Relaxed structures: Hf2VIn

Biaxial strain was applied to Hf2VIn in the (001) plane. Positive strain is tensile. The atoms and the rest of the lattice relaxed, so that the only stress is the imposed one.

Hf2VIn (P4/mmm), relaxed in PBEsol (GPAW):
{"group": "P4/mmm", "cell": {"a": 3.358, "c": 6.809}, "sites": [["Hf", "2g", 0, 0, 0.2218], ["In", "1d", 0.5, 0.5, 0.5], ["V", "1c", 0.5, 0.5, 0]]}

Hf2VIn (P4/mmm), relaxed in N12 (VASP):
{"group": "P4/mmm", "cell": {"a": 3.322, "c": 6.969}, "sites": [["Hf", "2g", 0, 0, 0.2191], ["In", "1d", 0.5, 0.5, 0.5], ["V", "1c", 0.5, 0.5, 0]]}

Hf2VIn (P4/mmm), relaxed in r2SCAN+rVV10 (VASP):
{"group": "P4/mmm", "cell": {"a": 3.381, "c": 6.81}, "sites": [["Hf", "2g", 0, 0, 0.2222], ["In", "1d", 0.5, 0.5, 0.5], ["V", "1c", 0.5, 0.5, 0]]}

Hf2VIn (P4/mmm), -0.5% biaxial strain in the (001) plane, relaxed in r2SCAN (VASP):
{"group": "P4/mmm", "cell": {"a": 3.371, "c": 6.888}, "sites": [["Hf", "2g", 0, 0, 0.2211], ["In", "1d", 0.5, 0.5, 0.5], ["V", "1c", 0.5, 0.5, 0]]}

Hf2VIn (P4/mmm), -0.5% biaxial strain in the (001) plane, relaxed in PBEsol (GPAW):
{"group": "P4/mmm", "cell": {"a": 3.341, "c": 6.862}, "sites": [["Hf", "2g", 0, 0, 0.2213], ["In", "1d", 0.5, 0.5, 0.5], ["V", "1c", 0.5, 0.5, 0]]}

Hf2VIn (P4/mmm), -0.5% biaxial strain in the (001) plane, relaxed in r2SCAN+rVV10 (VASP):
{"group": "P4/mmm", "cell": {"a": 3.364, "c": 6.858}, "sites": [["Hf", "2g", 0, 0, 0.2217], ["In", "1d", 0.5, 0.5, 0.5], ["V", "1c", 0.5, 0.5, 0]]}

Hf2VIn (P4/mmm), +0.5% biaxial strain in the (001) plane, relaxed in r2SCAN (VASP):
{"group": "P4/mmm", "cell": {"a": 3.405, "c": 6.793}, "sites": [["Hf", "2g", 0, 0, 0.2221], ["In", "1d", 0.5, 0.5, 0.5], ["V", "1c", 0.5, 0.5, 0]]}

Hf2VIn (P4/mmm), +0.5% biaxial strain in the (001) plane, relaxed in PBEsol (GPAW):
{"group": "P4/mmm", "cell": {"a": 3.375, "c": 6.758}, "sites": [["Hf", "2g", 0, 0, 0.2224], ["In", "1d", 0.5, 0.5, 0.5], ["V", "1c", 0.5, 0.5, 0]]}

Hf2VIn (P4/mmm), +0.5% biaxial strain in the (001) plane, relaxed in r2SCAN+rVV10 (VASP):
{"group": "P4/mmm", "cell": {"a": 3.398, "c": 6.764}, "sites": [["Hf", "2g", 0, 0, 0.2227], ["In", "1d", 0.5, 0.5, 0.5], ["V", "1c", 0.5, 0.5, 0]]}

Hf2VIn (P4/mmm), +1% biaxial strain in the (001) plane, relaxed in r2SCAN (VASP):
{"group": "P4/mmm", "cell": {"a": 3.422, "c": 6.748}, "sites": [["Hf", "2g", 0, 0, 0.2226], ["In", "1d", 0.5, 0.5, 0.5], ["V", "1c", 0.5, 0.5, 0]]}

Hf2VIn (P4/mmm), +1% biaxial strain in the (001) plane, relaxed in PBEsol (GPAW):
{"group": "P4/mmm", "cell": {"a": 3.391, "c": 6.708}, "sites": [["Hf", "2g", 0, 0, 0.2229], ["In", "1d", 0.5, 0.5, 0.5], ["V", "1c", 0.5, 0.5, 0]]}

Hf2VIn (P4/mmm), +1% biaxial strain in the (001) plane, relaxed in N12 (VASP):
{"group": "P4/mmm", "cell": {"a": 3.356, "c": 6.868}, "sites": [["Hf", "2g", 0, 0, 0.2204], ["In", "1d", 0.5, 0.5, 0.5], ["V", "1c", 0.5, 0.5, 0]]}

Hf2VIn (P4/mmm), +1% biaxial strain in the (001) plane, relaxed in r2SCAN+rVV10 (VASP):
{"group": "P4/mmm", "cell": {"a": 3.415, "c": 6.719}, "sites": [["Hf", "2g", 0, 0, 0.2232], ["In", "1d", 0.5, 0.5, 0.5], ["V", "1c", 0.5, 0.5, 0]]}

Hf2VIn (P4/mmm), +1% biaxial strain in the (001) plane, other dimensions held, relaxed in r2SCAN (VASP):
{"group": "P4/mmm", "cell": {"a": 3.422, "c": 6.84}, "sites": [["Hf", "2g", 0, 0, 0.2215], ["In", "1d", 0.5, 0.5, 0.5], ["V", "1c", 0.5, 0.5, 0]]}

Hf2VIn (P4/mmm), +1% biaxial strain in the (001) plane, other dimensions held, relaxed in PBEsol (GPAW):
{"group": "P4/mmm", "cell": {"a": 3.391, "c": 6.81}, "sites": [["Hf", "2g", 0, 0, 0.2216], ["In", "1d", 0.5, 0.5, 0.5], ["V", "1c", 0.5, 0.5, 0]]}

Hf2VIn (P4/mmm), +1% biaxial strain in the (001) plane, other dimensions held, relaxed in r2SCAN+rVV10 (VASP):
{"group": "P4/mmm", "cell": {"a": 3.415, "c": 6.81}, "sites": [["Hf", "2g", 0, 0, 0.222], ["In", "1d", 0.5, 0.5, 0.5], ["V", "1c", 0.5, 0.5, 0]]}
